Relaxed structures: Cu5AuSn2

One point defect at a time was put into Cu5AuSn2: Sn-on-Cu antisite (site 3 of 3); Au vacancy. The perfect cell has 32 atoms. Its lattice was held, and the atoms relaxed.

Cu5AuSn2 (Amm2), relaxed in r2SCAN:
{"group": "Amm2", "cell": {"a": 4.282, "b": 5.721, "c": 9.808}, "sites": [["Au", "2b", 0.5, 0, 0.1598], ["Cu", "2a", 0, 0, 0.8461], ["Cu", "4d", 0, 0.2432, 0.0726], ["Cu", "4e", 0.5, 0.2254, 0.9188], ["Sn", "2a", 0, 0, 0.3436], ["Sn", "2b", 0.5, 0, 0.6677]]}

Cu5AuSn2 (Amm2), relaxed in PBE:
{"group": "Amm2", "cell": {"a": 4.334, "b": 5.8, "c": 9.922}, "sites": [["Au", "2b", 0.5, 0, 0.1602], ["Cu", "2a", 0, 0, 0.8454], ["Cu", "4d", 0, 0.2414, 0.0728], ["Cu", "4e", 0.5, 0.2249, 0.9189], ["Sn", "2a", 0, 0, 0.3438], ["Sn", "2b", 0.5, 0, 0.6672]]}

A neutral Sn-on-Cu antisite (site 3 of 3) in Cu5AuSn2 (Amm2), 32-atom cell, relaxed in r2SCAN:
32
Lattice="-4.2815 5.7213 0 4.2815 5.7213 0 0 0 -9.8079" pbc="T T T"
Cu 0 1.35 -9.061
Cu 0 10.134 -9.126
Cu 0 7.339 -8.997
Cu 0 4.193 -8.909
Au -2.03 5.768 -8.292
Au 2.03 5.768 -8.292
Sn -2.148 2.893 -8.183
Sn 2.148 2.893 -8.183
Sn 0 11.321 -6.664
Cu 0 2.756 -6.587
Cu 0 8.616 -6.545
Sn 0 5.683 -6.388
Cu -2.1 7.286 -5.776
Cu 2.1 7.286 -5.776
Cu -2.144 4.128 -5.703
Cu 2.144 4.128 -5.703
Cu 0 3.956 -4.384
Cu 0 7.423 -4.365
Cu 0 10.002 -4.274
Sn 0 1.285 -4.123
Au -2.08 8.618 -3.282
Au 2.08 8.618 -3.282
Sn -1.742 5.667 -3.17
Sn 1.742 5.667 -3.17
Cu 0 0.029 -1.514
Sn 0 8.626 -1.51
Sn 0 2.917 -1.416
Cu 0 5.735 -1.048
Cu -2.168 4.447 -0.779
Cu 2.168 4.447 -0.779
Cu -2.157 7.053 -0.822
Cu 2.157 7.053 -0.822

A neutral Sn-on-Cu antisite (site 3 of 3) in Cu5AuSn2 (Amm2), 32-atom cell, relaxed in PBE:
32
Lattice="-4.3345 5.8001 0 4.3345 5.8001 0 0 0 -9.922" pbc="T T T"
Cu 0 1.361 -9.189
Cu 0 10.282 -9.237
Cu 0 7.456 -9.079
Cu 0 4.248 -8.997
Au -2.05 5.856 -8.396
Au 2.05 5.856 -8.396
Sn -2.172 2.939 -8.278
Sn 2.172 2.939 -8.278
Cu 0 2.775 -6.669
Sn 0 11.481 -6.747
Cu 0 8.745 -6.63
Sn 0 5.754 -6.449
Cu -2.174 4.181 -5.762
Cu 2.174 4.181 -5.762
Cu -2.129 7.381 -5.842
Cu 2.129 7.381 -5.842
Cu 0 3.968 -4.44
Cu 0 7.553 -4.425
Cu 0 10.139 -4.31
Sn 0 1.273 -4.146
Au -2.107 8.734 -3.32
Au 2.107 8.734 -3.32
Sn -1.725 5.742 -3.213
Sn 1.725 5.742 -3.213
Cu 0 0.016 -1.551
Sn 0 8.732 -1.531
Sn 0 2.985 -1.444
Cu 0 5.826 -1.027
Cu -2.203 4.516 -0.788
Cu 2.203 4.516 -0.788
Cu -2.197 7.154 -0.841
Cu 2.197 7.154 -0.841

A neutral Au vacancy in Cu5AuSn2 (Amm2), 32-atom cell, relaxed in r2SCAN:
{"group": "Cmm2", "cell": {"a": 8.563, "b": 11.443, "c": 9.808}, "sites": [["Au", "2a", 0, 0, 0.8356], ["Au", "4e", 0, 0.2492, 0.341], ["Cu", "4c", 0.25, 0.25, 0.6614], ["Cu", "4d", 0.2481, 0.5, 0.1464], ["Cu", "4e", 0, 0.1119, 0.0802], ["Cu", "4e", 0, 0.1228, 0.5851], ["Cu", "4e", 0, 0.3501, 0.5816], ["Cu", "4e", 0, 0.3909, 0.067], ["Cu", "8f", 0.2472, 0.3839, 0.9211], ["Cu", "8f", 0.2498, 0.3725, 0.4342], ["Sn", "2a", 0, 0, 0.3324], ["Sn", "2b", 0, 0.5, 0.3262], ["Sn", "4c", 0.25, 0.25, 0.1527], ["Sn", "4d", 0.2271, 0.5, 0.67], ["Sn", "4e", 0, 0.2578, 0.8374]]}

A neutral Au vacancy in Cu5AuSn2 (Amm2), 32-atom cell, relaxed in PBE:
{"group": "Cmm2", "cell": {"a": 8.669, "b": 11.6, "c": 9.922}, "sites": [["Au", "2a", 0, 0, 0.8342], ["Au", "4e", 0, 0.2489, 0.3404], ["Cu", "4c", 0.25, 0.25, 0.6617], ["Cu", "4d", 0.2477, 0.5, 0.1474], ["Cu", "4e", 0, 0.1116, 0.0792], ["Cu", "4e", 0, 0.1217, 0.5855], ["Cu", "4e", 0, 0.3482, 0.5809], ["Cu", "4e", 0, 0.3911, 0.067], ["Cu", "8f", 0.2477, 0.3844, 0.9214], ["Cu", "8f", 0.25, 0.3716, 0.4338], ["Sn", "2a", 0, 0, 0.3323], ["Sn", "2b", 0, 0.5, 0.3277], ["Sn", "4c", 0.25, 0.25, 0.1531], ["Sn", "4d", 0.2249, 0.5, 0.6699], ["Sn", "4e", 0, 0.258, 0.8378]]}
